Relaxed structures: In7P2As4Sb

In In7P2As4Sb, every In atom was replaced by Al or Ga. Each began in the structure of In7P2As4Sb, and the atoms and the lattice relaxed within its symmetry.

In7P2As4Sb (R3m), relaxed in r2SCAN+D3(BJ):
{"group": "R3m", "cell": {"a": 4.302, "c": 73.893}, "sites": [["As", "3a", 0, 0, 0.0003], ["As", "3a", 0, 0, 0.2861], ["As", "3a", 0, 0, 0.4261], ["As", "3a", 0, 0, 0.572], ["In", "3a", 0, 0, 0.0359], ["In", "3a", 0, 0, 0.1818], ["In", "3a", 0, 0, 0.3218], ["In", "3a", 0, 0, 0.4615], ["In", "3a", 0, 0, 0.6077], ["In", "3a", 0, 0, 0.7476], ["In", "3a", 0, 0, 0.8935], ["P", "3a", 0, 0, 0.7131], ["P", "3a", 0, 0, 0.8589], ["Sb", "3a", 0, 0, 0.1437]]}

In7P2As4Sb (R3m), relaxed in HSE06:
{"group": "R3m", "cell": {"a": 4.319, "c": 74.219}, "sites": [["As", "3a", 0, 0, 0.0003], ["As", "3a", 0, 0, 0.2861], ["As", "3a", 0, 0, 0.4263], ["As", "3a", 0, 0, 0.572], ["In", "3a", 0, 0, 0.036], ["In", "3a", 0, 0, 0.1816], ["In", "3a", 0, 0, 0.3218], ["In", "3a", 0, 0, 0.4617], ["In", "3a", 0, 0, 0.6076], ["In", "3a", 0, 0, 0.7477], ["In", "3a", 0, 0, 0.8934], ["P", "3a", 0, 0, 0.7132], ["P", "3a", 0, 0, 0.8589], ["Sb", "3a", 0, 0, 0.1436]]}

Al7P2As4Sb (R3m), relaxed in PBEsol:
{"group": "R3m", "cell": {"a": 4.017, "c": 69.006}, "sites": [["Al", "3a", 0, 0, 0.1065], ["Al", "3a", 0, 0, 0.2526], ["Al", "3a", 0, 0, 0.3923], ["Al", "3a", 0, 0, 0.5386], ["Al", "3a", 0, 0, 0.6782], ["Al", "3a", 0, 0, 0.8179], ["Al", "3a", 0, 0, 0.9641], ["As", "3a", 0, 0, 0.4279], ["As", "3a", 0, 0, 0.5742], ["As", "3a", 0, 0, 0.7138], ["As", "3a", 0, 0, 0.9997], ["P", "3a", 0, 0, 0.1408], ["P", "3a", 0, 0, 0.287], ["Sb", "3a", 0, 0, 0.8562]]}

Al7P2As4Sb (R3m), relaxed in r2SCAN+D3(BJ):
{"group": "R3m", "cell": {"a": 4.004, "c": 68.799}, "sites": [["Al", "3a", 0, 0, 0.1064], ["Al", "3a", 0, 0, 0.2526], ["Al", "3a", 0, 0, 0.3923], ["Al", "3a", 0, 0, 0.5387], ["Al", "3a", 0, 0, 0.6782], ["Al", "3a", 0, 0, 0.8179], ["Al", "3a", 0, 0, 0.9642], ["As", "3a", 0, 0, 0.4279], ["As", "3a", 0, 0, 0.5742], ["As", "3a", 0, 0, 0.7138], ["As", "3a", 0, 0, 0.9998], ["P", "3a", 0, 0, 0.1408], ["P", "3a", 0, 0, 0.287], ["Sb", "3a", 0, 0, 0.8562]]}

Al7P2As4Sb (R3m), relaxed in HSE06:
{"group": "R3m", "cell": {"a": 4.022, "c": 69.118}, "sites": [["Al", "3a", 0, 0, 0.0359], ["Al", "3a", 0, 0, 0.1821], ["Al", "3a", 0, 0, 0.3218], ["Al", "3a", 0, 0, 0.4614], ["Al", "3a", 0, 0, 0.6077], ["Al", "3a", 0, 0, 0.7474], ["Al", "3a", 0, 0, 0.8935], ["As", "3a", 0, 0, 0.0003], ["As", "3a", 0, 0, 0.2862], ["As", "3a", 0, 0, 0.4259], ["As", "3a", 0, 0, 0.5721], ["P", "3a", 0, 0, 0.713], ["P", "3a", 0, 0, 0.8592], ["Sb", "3a", 0, 0, 0.1437]]}

Ga7P2As4Sb (R3m), relaxed in PBEsol:
{"group": "R3m", "cell": {"a": 4.004, "c": 68.726}, "sites": [["As", "3a", 0, 0, 0.0003], ["As", "3a", 0, 0, 0.2861], ["As", "3a", 0, 0, 0.4261], ["As", "3a", 0, 0, 0.572], ["Ga", "3a", 0, 0, 0.036], ["Ga", "3a", 0, 0, 0.182], ["Ga", "3a", 0, 0, 0.3218], ["Ga", "3a", 0, 0, 0.4615], ["Ga", "3a", 0, 0, 0.6076], ["Ga", "3a", 0, 0, 0.7475], ["Ga", "3a", 0, 0, 0.8934], ["P", "3a", 0, 0, 0.7131], ["P", "3a", 0, 0, 0.859], ["Sb", "3a", 0, 0, 0.1436]]}

Ga7P2As4Sb (R3m), relaxed in r2SCAN+D3(BJ):
{"group": "R3m", "cell": {"a": 3.991, "c": 68.515}, "sites": [["As", "3a", 0, 0, 0.428], ["As", "3a", 0, 0, 0.5739], ["As", "3a", 0, 0, 0.7139], ["As", "3a", 0, 0, 0.9997], ["Ga", "3a", 0, 0, 0.1065], ["Ga", "3a", 0, 0, 0.2524], ["Ga", "3a", 0, 0, 0.3924], ["Ga", "3a", 0, 0, 0.5385], ["Ga", "3a", 0, 0, 0.6782], ["Ga", "3a", 0, 0, 0.8182], ["Ga", "3a", 0, 0, 0.964], ["P", "3a", 0, 0, 0.1409], ["P", "3a", 0, 0, 0.2868], ["Sb", "3a", 0, 0, 0.8566]]}

Ga7P2As4Sb (R3m), relaxed in HSE06:
{"group": "R3m", "cell": {"a": 4.02, "c": 69.041}, "sites": [["As", "3a", 0, 0, 0.428], ["As", "3a", 0, 0, 0.5738], ["As", "3a", 0, 0, 0.7139], ["As", "3a", 0, 0, 0.9997], ["Ga", "3a", 0, 0, 0.1066], ["Ga", "3a", 0, 0, 0.2524], ["Ga", "3a", 0, 0, 0.3924], ["Ga", "3a", 0, 0, 0.5384], ["Ga", "3a", 0, 0, 0.6782], ["Ga", "3a", 0, 0, 0.8183], ["Ga", "3a", 0, 0, 0.964], ["P", "3a", 0, 0, 0.141], ["P", "3a", 0, 0, 0.2868], ["Sb", "3a", 0, 0, 0.8566]]}

Ga7P2As4Sb (R3m), held on the lattice of In7P2As4Sb, relaxed in r2SCAN:
{"group": "R3m", "cell": {"a": 4.323, "c": 74.247}, "sites": [["As", "3a", 0, 0, 0.0003], ["As", "3a", 0, 0, 0.2862], ["As", "3a", 0, 0, 0.4261], ["As", "3a", 0, 0, 0.5721], ["Ga", "3a", 0, 0, 0.0359], ["Ga", "3a", 0, 0, 0.1819], ["Ga", "3a", 0, 0, 0.3218], ["Ga", "3a", 0, 0, 0.4614], ["Ga", "3a", 0, 0, 0.6077], ["Ga", "3a", 0, 0, 0.7474], ["Ga", "3a", 0, 0, 0.8936], ["P", "3a", 0, 0, 0.7135], ["P", "3a", 0, 0, 0.8595], ["Sb", "3a", 0, 0, 0.1425]]}

Ga7P2As4Sb (R3m), held on the lattice of In7P2As4Sb, relaxed in PBEsol:
{"group": "R3m", "cell": {"a": 4.304, "c": 73.948}, "sites": [["As", "3a", 0, 0, 0.0003], ["As", "3a", 0, 0, 0.2862], ["As", "3a", 0, 0, 0.4259], ["As", "3a", 0, 0, 0.5721], ["Ga", "3a", 0, 0, 0.0359], ["Ga", "3a", 0, 0, 0.1824], ["Ga", "3a", 0, 0, 0.3218], ["Ga", "3a", 0, 0, 0.4612], ["Ga", "3a", 0, 0, 0.6077], ["Ga", "3a", 0, 0, 0.7472], ["Ga", "3a", 0, 0, 0.8936], ["P", "3a", 0, 0, 0.7134], ["P", "3a", 0, 0, 0.8595], ["Sb", "3a", 0, 0, 0.1428]]}

Ga7P2As4Sb (R3m), held on the lattice of In7P2As4Sb, relaxed in r2SCAN+D3(BJ):
{"group": "R3m", "cell": {"a": 4.302, "c": 73.894}, "sites": [["As", "3a", 0, 0, 0.4279], ["As", "3a", 0, 0, 0.5739], ["As", "3a", 0, 0, 0.7138], ["As", "3a", 0, 0, 0.9997], ["Ga", "3a", 0, 0, 0.1065], ["Ga", "3a", 0, 0, 0.2526], ["Ga", "3a", 0, 0, 0.3923], ["Ga", "3a", 0, 0, 0.5386], ["Ga", "3a", 0, 0, 0.6782], ["Ga", "3a", 0, 0, 0.8181], ["Ga", "3a", 0, 0, 0.9641], ["P", "3a", 0, 0, 0.1405], ["P", "3a", 0, 0, 0.2865], ["Sb", "3a", 0, 0, 0.8574]]}

Ga7P2As4Sb (R3m), held on the lattice of In7P2As4Sb, relaxed in HSE06:
{"group": "R3m", "cell": {"a": 4.319, "c": 74.219}, "sites": [["As", "3a", 0, 0, 0.428], ["As", "3a", 0, 0, 0.5738], ["As", "3a", 0, 0, 0.7138], ["As", "3a", 0, 0, 0.9996], ["Ga", "3a", 0, 0, 0.1066], ["Ga", "3a", 0, 0, 0.2525], ["Ga", "3a", 0, 0, 0.3924], ["Ga", "3a", 0, 0, 0.5384], ["Ga", "3a", 0, 0, 0.6782], ["Ga", "3a", 0, 0, 0.8183], ["Ga", "3a", 0, 0, 0.964], ["P", "3a", 0, 0, 0.1407], ["P", "3a", 0, 0, 0.2864], ["Sb", "3a", 0, 0, 0.8574]]}
